Relaxed structures: Sr3SnO

In Sr3SnO, every Sr atom was replaced by Ca, Yb or Pb. Each began in the structure of Sr3SnO, and the atoms and the lattice relaxed within its symmetry.

Ca3SnO (Pm-3m), relaxed in PBE (VASP):
{"group": "Pm-3m", "cell": {"a": 4.849}, "sites": [["Ca", "3c", 0, 0.5, 0.5], ["O", "1b", 0.5, 0.5, 0.5], ["Sn", "1a", 0, 0, 0]]}

Yb3SnO (Pm-3m), relaxed in PBE (VASP):
{"group": "Pm-3m", "cell": {"a": 4.751}, "sites": [["O", "1b", 0.5, 0.5, 0.5], ["Sn", "1a", 0, 0, 0], ["Yb", "3c", 0, 0.5, 0.5]]}

Pb3SnO (Pm-3m), unstable to distortion according to a learned potential, relaxed in PBE (VASP):
{"group": "Pm-3m", "cell": {"a": 5.09}, "sites": [["O", "1b", 0.5, 0.5, 0.5], ["Pb", "3c", 0, 0.5, 0.5], ["Sn", "1a", 0, 0, 0]]}

Pb3SnO (Pm-3m), unstable to distortion according to a learned potential, relaxed in optB88-vdW (SIESTA):
{"group": "Pm-3m", "cell": {"a": 5.128}, "sites": [["O", "1b", 0.5, 0.5, 0.5], ["Pb", "3c", 0, 0.5, 0.5], ["Sn", "1a", 0, 0, 0]]}

Ca3SnO (Pm-3m), held on the lattice of Sr3SnO, relaxed in PBE (VASP):
{"group": "Pm-3m", "cell": {"a": 5.179}, "sites": [["Ca", "3c", 0, 0.5, 0.5], ["O", "1b", 0.5, 0.5, 0.5], ["Sn", "1a", 0, 0, 0]]}
